Relaxed structures: In2Al3As3Sb2

In In2Al3As3Sb2, one Sb atom in 10 (next to 4 Al) was replaced by P, Sn or Te. All runs used one cell of 50 atoms, in which the atoms and the lattice relaxed.

P substituting for Sb (next to 4 Al) in In2Al3As3Sb2 (Imm2), 1 in 10, relaxed in r2SCAN:
50
Lattice="-4.2418 -8.4823 0 8.4838 -4.2413 0 -2.121 6.3618 15.0555" pbc="T T T"
Sb 4.247 -10.579 1.541
Sb -0.005 -6.386 1.541
Sb 4.245 -6.339 1.538
Sb 4.239 -2.144 1.538
Sb 0 -2.121 1.559
In -2.121 -6.362 3.317
In 2.124 -6.362 3.311
In -2.122 -2.123 3.326
In 2.122 -2.118 3.326
In 6.36 -2.12 3.311
As 2.121 -8.482 4.88
As -2.108 -4.25 4.896
As 2.135 -4.24 4.895
As 6.349 -4.242 4.895
As 2.108 0.009 4.896
Al 0.021 -4.258 6.21
Al -4.237 -4.241 6.193
Al 4.242 -4.241 6.236
Al -0.021 0.017 6.21
Al 4.237 0 6.193
As 0 -2.121 7.515
As 0.029 -6.39 7.558
As 4.214 -6.387 7.559
As 4.27 -2.096 7.559
As -0.028 2.149 7.558
Al -2.122 -2.1 8.849
Al 2.122 -2.141 8.849
Al -2.121 -6.362 8.851
Al 2.12 -6.52 8.976
Al 6.364 -1.963 8.976
Sb 2.109 -4.289 10.409
Sb -2.17 -4.228 10.414
Sb -2.109 0.048 10.409
Sb 2.17 -0.013 10.414
P 6.363 0 10.401
Al 4.408 -0.003 11.834
Al -0.167 4.244 11.834
Al -0.021 -4.243 11.97
Al 4.242 -4.241 11.971
Al 0.021 0.001 11.97
As -4.281 -2.151 13.238
As 4.281 -2.09 13.238
As 4.273 2.088 13.232
As -0.031 2.153 13.232
As 0 -2.121 13.283
In -2.149 -2.15 14.818
In 2.149 -2.091 14.818
In 2.121 2.121 14.778
In 2.115 -6.354 14.851
In -2.115 2.112 14.851

P substituting for Sb (next to 4 Al) in In2Al3As3Sb2 (Imm2), 1 in 10, relaxed in PBEsol:
50
Lattice="-4.2322 -8.4633 0 8.4647 -4.2318 0 -2.1162 6.3476 14.9902" pbc="T T T"
Sb 4.237 -10.552 1.534
Sb -0.005 -6.375 1.534
Sb 4.236 -6.322 1.531
Sb 4.229 -2.141 1.531
Sb 0 -2.116 1.551
In -2.116 -6.348 3.3
In 2.119 -6.348 3.295
In -2.116 -2.119 3.309
In 2.116 -2.113 3.309
In 6.345 -2.115 3.295
As 2.116 -8.463 4.854
As -2.101 -4.241 4.87
As 2.131 -4.23 4.867
As 6.333 -4.234 4.867
As 2.101 0.01 4.87
Al -4.227 -4.232 6.163
Al 0.023 -4.25 6.182
Al 4.232 -4.232 6.209
Al -0.023 0.018 6.182
Al 4.227 0.001 6.163
As 0.031 -6.375 7.525
As 4.202 -6.373 7.525
As 0 -2.116 7.479
As 4.263 -2.091 7.525
As -0.031 2.144 7.525
Al -2.116 -6.348 8.811
Al -2.118 -2.095 8.808
Al 2.118 -2.137 8.808
Al 2.116 -6.508 8.939
Al 6.349 -1.955 8.939
Sb 2.105 -4.28 10.364
Sb -2.166 -4.218 10.371
Sb -2.105 0.048 10.364
Sb 2.166 -0.014 10.371
P 6.349 0 10.358
Al 4.401 -0.003 11.785
Al -0.169 4.235 11.785
Al -0.021 -4.233 11.921
Al 4.232 -4.232 11.924
Al 0.021 0.001 11.921
As -4.271 -2.148 13.186
As 0 -2.116 13.233
As 4.271 -2.084 13.186
As -0.032 2.15 13.18
As 4.264 2.082 13.18
In 2.116 2.116 14.713
In 2.11 -6.338 14.79
In -2.145 -2.148 14.755
In 2.145 -2.084 14.755
In -2.11 2.106 14.79

Sn substituting for Sb (next to 4 Al) in In2Al3As3Sb2 (Imm2), 1 in 10, relaxed in r2SCAN:
50
Lattice="-4.2474 -8.5151 0 8.4991 -4.2597 0 -2.1258 6.3874 15.2095" pbc="T T T"
Sb 4.248 -10.657 1.579
Sb 0.005 -6.376 1.579
Sb 4.249 -6.395 1.577
Sb 0 -2.129 1.556
Sb 4.25 -2.122 1.577
In -2.123 -6.387 3.368
In 2.127 -6.394 3.372
In -2.118 -2.125 3.36
In 2.119 -2.133 3.36
In 6.373 -2.124 3.372
As 2.126 -8.516 4.941
As -2.128 -4.251 4.924
As 2.121 -4.26 4.925
As 6.379 -4.257 4.925
As 2.129 -0.007 4.924
Al -0.006 -4.257 6.245
Al 4.25 -4.259 6.242
Al 0.007 -0.001 6.245
Al -4.245 -4.256 6.26
Al 4.246 -0.002 6.26
As -0.003 -6.376 7.576
As 4.253 -6.377 7.576
As 0 -2.129 7.584
As 4.247 -2.141 7.576
As 0.004 2.118 7.576
Al -2.123 -6.387 8.931
Al 2.124 -6.419 8.944
Al -2.129 -2.138 8.936
Al 2.129 -2.12 8.936
Al 6.376 -2.099 8.944
Sb -2.126 -4.263 10.523
Sb 2.129 -4.256 10.503
Sb -2.128 -0.002 10.503
Sb 2.127 0.005 10.523
Sn 6.374 -0.001 10.511
Al -4.282 -4.261 12.084
Al 0.007 -4.26 12.089
Al 4.25 -4.259 12.092
Al -0.006 0.002 12.089
Al 4.283 0.003 12.084
As -4.233 -2.126 13.422
As 0 -2.129 13.42
As 4.233 -2.132 13.422
As 0.015 2.123 13.426
As 4.234 2.134 13.426
In 2.128 -6.382 14.978
In -2.121 -2.118 15.004
In 2.122 -2.14 15.004
In -2.128 2.124 14.978
In 2.124 2.129 15.012

Sn substituting for Sb (next to 4 Al) in In2Al3As3Sb2 (Imm2), 1 in 10, relaxed in PBEsol:
50
Lattice="-4.2381 -8.4896 0 8.4796 -4.2466 0 -2.1208 6.3681 15.1495" pbc="T T T"
Sb 4.238 -10.628 1.575
Sb 0.005 -6.354 1.575
Sb 4.239 -6.377 1.573
Sb 0 -2.123 1.551
Sb 4.242 -2.114 1.573
In -2.113 -2.118 3.343
In 2.114 -2.127 3.343
In -2.119 -6.367 3.353
In 2.122 -6.375 3.357
In 6.359 -2.117 3.357
As 2.121 -8.491 4.918
As -2.124 -4.238 4.899
As 2.115 -4.248 4.901
As 6.365 -4.244 4.901
As 2.125 -0.007 4.899
Al -4.235 -4.243 6.235
Al -0.007 -4.244 6.218
Al 4.24 -4.246 6.213
Al 0.008 -0.002 6.218
Al 4.236 -0.002 6.235
As -0.002 -6.356 7.545
As 4.242 -6.356 7.546
As 4.239 -2.136 7.546
As 0.003 2.11 7.545
As 0 -2.123 7.554
Al -2.119 -6.367 8.896
Al 2.119 -6.4 8.908
Al -2.124 -2.133 8.901
Al 2.125 -2.112 8.901
Al 6.361 -2.091 8.908
Sb -2.122 -4.252 10.485
Sb 2.124 -4.243 10.462
Sb -2.124 -0.003 10.462
Sb 2.122 0.006 10.485
Sn 6.359 -0.001 10.471
Al -4.274 -4.249 12.036
Al 0.009 -4.247 12.043
Al 4.24 -4.246 12.046
Al -0.008 0.002 12.043
Al 4.275 0.003 12.036
As -4.221 -2.121 13.373
As 0 -2.123 13.373
As 4.222 -2.124 13.373
As 0.017 2.119 13.378
As 4.222 2.126 13.378
In 2.123 -6.363 14.916
In -2.115 -2.109 14.947
In 2.116 -2.136 14.947
In -2.123 2.118 14.916
In 2.119 2.122 14.957

Te substituting for Sb (next to 4 Al) in In2Al3As3Sb2 (Imm2), 1 in 10, relaxed in r2SCAN:
50
Lattice="-4.2893 -8.5136 0 8.5784 -4.2567 0 -2.1446 6.3851 15.1272" pbc="T T T"
Sb 4.291 -10.633 1.571
Sb -0.002 -6.394 1.571
Sb 4.289 -6.384 1.569
Sb 0 -2.128 1.588
Sb 4.29 -2.13 1.569
In -2.145 -6.385 3.332
In 2.144 -6.382 3.329
In -2.15 -2.131 3.338
In 2.15 -2.126 3.338
In 6.434 -2.131 3.329
As 2.145 -8.513 4.902
As -2.143 -4.261 4.913
As 2.146 -4.256 4.912
As 6.432 -4.258 4.912
As 2.142 0.004 4.913
Al -4.291 -4.257 6.197
Al 0.003 -4.253 6.209
Al 4.289 -4.257 6.207
Al -0.003 -0.004 6.209
Al 4.291 0 6.197
As -0.005 -6.394 7.55
As 4.295 -6.394 7.551
As 0 -2.128 7.552
As 4.283 -2.12 7.551
As 0.005 2.137 7.55
Al 2.145 -6.322 8.818
Al 6.433 -2.191 8.818
Al -2.145 -6.385 8.874
Al -2.138 -2.112 8.869
Al 2.138 -2.144 8.869
Sb -2.15 -4.249 10.443
Sb 2.15 -0.008 10.443
Sb 2.138 -4.265 10.471
Sb -2.138 0.008 10.471
Te 6.434 0 10.457
Al -0.013 -4.254 12.026
Al 4.289 -4.257 12.021
Al 0.013 -0.003 12.026
Al -4.222 -4.255 12.079
Al 4.222 -0.002 12.079
As 0 -2.128 13.346
As -4.304 -2.123 13.354
As 4.304 -2.134 13.354
As -0.012 2.125 13.352
As 4.301 2.131 13.352
In 2.143 -6.388 14.939
In -2.141 -2.134 14.913
In 2.141 -2.123 14.913
In -2.143 2.132 14.939
In 2.145 2.128 14.916

Te substituting for Sb (next to 4 Al) in In2Al3As3Sb2 (Imm2), 1 in 10, relaxed in PBEsol:
50
Lattice="-4.2807 -8.4927 0 8.5611 -4.2461 0 -2.1402 6.3694 15.0552" pbc="T T T"
Sb 4.283 -10.604 1.564
Sb -0.003 -6.382 1.564
Sb 4.28 -6.367 1.562
Sb 0 -2.123 1.582
Sb 4.281 -2.126 1.562
In -2.14 -6.369 3.313
In 2.14 -6.366 3.31
In -2.147 -2.126 3.32
In 2.147 -2.12 3.32
In 6.421 -2.126 3.31
As 2.14 -8.493 4.871
As -2.137 -4.251 4.883
As 2.142 -4.245 4.882
As 6.419 -4.247 4.882
As 2.137 0.005 4.883
Al -4.283 -4.247 6.162
Al 0.004 -4.243 6.177
Al 4.281 -4.246 6.176
Al -0.004 -0.003 6.177
Al 4.282 0 6.162
As -0.006 -6.379 7.511
As 4.289 -6.379 7.513
As 0 -2.123 7.513
As 4.273 -2.113 7.513
As 0.006 2.133 7.511
Al -2.14 -6.369 8.83
Al 2.141 -6.309 8.775
Al 6.42 -2.184 8.775
Al -2.134 -2.104 8.824
Al 2.134 -2.143 8.824
Sb 2.132 -4.255 10.426
Sb -2.147 -4.236 10.392
Sb -2.132 0.009 10.426
Sb 2.146 -0.01 10.392
Te 6.421 0 10.409
Al -4.216 -4.244 12.023
Al -0.017 -4.243 11.972
Al 4.281 -4.246 11.968
Al 0.016 -0.003 11.972
Al 4.216 -0.002 12.023
As -4.297 -2.117 13.3
As 0 -2.123 13.291
As 4.297 -2.13 13.3
As -0.014 2.118 13.297
As 4.294 2.128 13.297
In -2.138 -2.131 14.843
In 2.138 -2.115 14.843
In 2.14 2.123 14.844
In 2.138 -6.372 14.874
In -2.138 2.126 14.874
